Ba2Hf2O5S (Pmmm)

Ba2Hf2O5S was derived from Ba2Ti2O5S (Pmm2; itself made from BaTiO3 by substitution) by replacing Ti by Hf.

How was it computed?
We optimised the atoms and lattice with plane-wave PBE in VASP, keeping the symmetry. We then ran SCAN (VASP) on the result. For comparison we relaxed it with the machine-learned potential MACE-MPA-0.

Computing times, on virtual CPUs of a shared server
Method | k-points | One run
PBE (VASP) | 7×4×8 | 3.4 min on 2 CPUs
SCAN (VASP) | 7×4×8 | 4.8 min on 6 CPUs
MACE-MPA-0 | n/a | under 1 s on 1 CPU
One run is the wall time to compute the 10-atom cell from scratch, at fixed geometry with those k-points, plus any analysis of its bands, orbitals and charges, which differs between methods.

A machine-learned potential finds that this structure, once disturbed, distorts and gains at least 41 meV per atom. The formation energy's elemental references include the S8 molecule.

Where are the atoms?
The crystal is orthorhombic, Pmmm (No. 47), with a = 4.170 Å, b = 4.777 Å, c = 8.388 Å. Its sites are O 2q (0, 0, 0.246), 1e (0, 1/2, 0), 1b (1/2, 0, 0), 1d (1/2, 0, 1/2); S 1g (0, 1/2, 1/2); Hf 1a (0, 0, 0), 1c (0, 0, 1/2); Ba 2t (1/2, 1/2, 0.229).

What is known of its stability?
At 0 K, MACE-MPA-0 finds it unstable against strain.

What does the calculation predict?
Property | Method and value
Band gap (eV) | PBE gives 2.23, SCAN gives 2.59
Formation energy (eV/atom) | PBE gives −2.966, MACE-MPA-0 gives −3.102
Volume per atom (Å³) | PBE gives 16.71, MACE-MPA-0 gives 16.75
Harmonic-mean electron mass (m_e) | PBE gives 0.430

In PBE the gap is indirect; the valence edge is mainly O p and S p; the conduction edge is mainly Hf d.